Sc8AlInN10 (R-3m)

Sc8AlInN10 was derived from Sc4GaN5 (R-3m; itself made from ScN by substitution) by replacing 50% of the Ga by Al in an ordered pattern, then replacing Ga by In.

PBE: plane-wave DFT (VASP), gave the structure
HSE06: hybrid DFT (VASP), at the PBE geometry
PET-OMAD-S: machine-learned potential, relaxed for itself

Computing times, on virtual CPUs of a shared server
Method | k-points | One run
PBE (VASP) | 4×4×4 | 5.7 min on 1 CPU
r2SCAN+rVV10 (VASP) | 4×4×4 | 44 min on 2 CPUs
HSE06 (VASP) | 2×2×2 | 19 min on 2 CPUs
PET-OMAD-S | n/a | under 1 s on 1 CPU
One run is the wall time to compute the 20-atom cell from scratch, at fixed geometry with those k-points, plus any analysis of its bands, orbitals and charges, which differs between methods.

In PBE, the valence edge lies off the points of symmetry and was only roughly located, which at times puts the hole mass 10% or more off.

{"space_group": "R-3m (No. 166, hexagonal axes)", "abc_angstrom": [3.191, 3.191, 77.512], "angles": [90, 90, 120], "sites": [["N", "6c", 0, 0, 0.2485], ["N", "6c", 0, 0, 0.4518], ["N", "6c", 0, 0, 0.0512], ["N", "6c", 0, 0, 0.3514], ["N", "6c", 0, 0, 0.1521], ["Sc", "6c", 0, 0, 0.4014], ["Sc", "6c", 0, 0, 0.1017], ["Sc", "6c", 0, 0, 0.299], ["Sc", "6c", 0, 0, 0.198], ["Al", "3b", 0, 0, 0.5], ["In", "3a", 0, 0, 0]]}

Property | Method and value
Band gap (eV) | PBE gives 0.31, HSE06 gives 1.18
Formation energy (eV/atom) | PBE gives −1.572, PET-OMAD-S gives −1.768
Volume per atom (Å³) | PBE gives 11.40, PET-OMAD-S gives 11.00
Bulk modulus (GPa) | PET-OMAD-S gives 193
Harmonic-mean electron mass (m_e) | PBE gives 0.320
Harmonic-mean hole mass (m_e) | PBE gives 0.58

In PBE the gap is indirect; the valence edge is mainly N p; the conduction edge is mainly Sc d.

At 0 K, PET-OMAD-S finds no imaginary vibration in a supercell of 80 atoms.